Relaxed structures: TiRu

Biaxial strain was applied to TiRu in the (111) plane. Positive strain is tensile. The atoms and the rest of the lattice relaxed, so that the only stress is the imposed one.

TiRu (Pm-3m), +1.2% biaxial strain in the (111) plane, relaxed in PBE (GPAW):
{"group": "R-3m", "cell": {"a": 4.409, "c": 5.277}, "sites": [["Ru", "3a", 0, 0, 0], ["Ti", "3b", 0, 0, 0.5]]}

TiRu (Pm-3m), +2.4% biaxial strain in the (111) plane, relaxed in PBE (GPAW):
{"group": "R-3m", "cell": {"a": 4.462, "c": 5.222}, "sites": [["Ru", "3a", 0, 0, 0], ["Ti", "3b", 0, 0, 0.5]]}

TiRu (Pm-3m), +3.6% biaxial strain in the (111) plane, relaxed in PBE (GPAW):
{"group": "R-3m", "cell": {"a": 4.514, "c": 5.172}, "sites": [["Ru", "3a", 0, 0, 0], ["Ti", "3b", 0, 0, 0.5]]}

TiRu (Pm-3m), +3.6% biaxial strain in the (111) plane, relaxed in PBEsol (VASP):
{"group": "R-3m", "cell": {"a": 4.461, "c": 5.108}, "sites": [["Ru", "3a", 0, 0, 0], ["Ti", "3b", 0, 0, 0.5]]}

TiRu (Pm-3m), +3.6% biaxial strain in the (111) plane, relaxed in r2SCAN (VASP):
{"group": "R-3m", "cell": {"a": 4.497, "c": 5.153}, "sites": [["Ru", "3a", 0, 0, 0], ["Ti", "3b", 0, 0, 0.5]]}

TiRu (Pm-3m), +3.6% biaxial strain in the (111) plane, other dimensions held, relaxed in PBE (GPAW):
{"group": "R-3m", "cell": {"a": 4.514, "c": 5.336}, "sites": [["Ru", "3a", 0, 0, 0], ["Ti", "3b", 0, 0, 0.5]]}
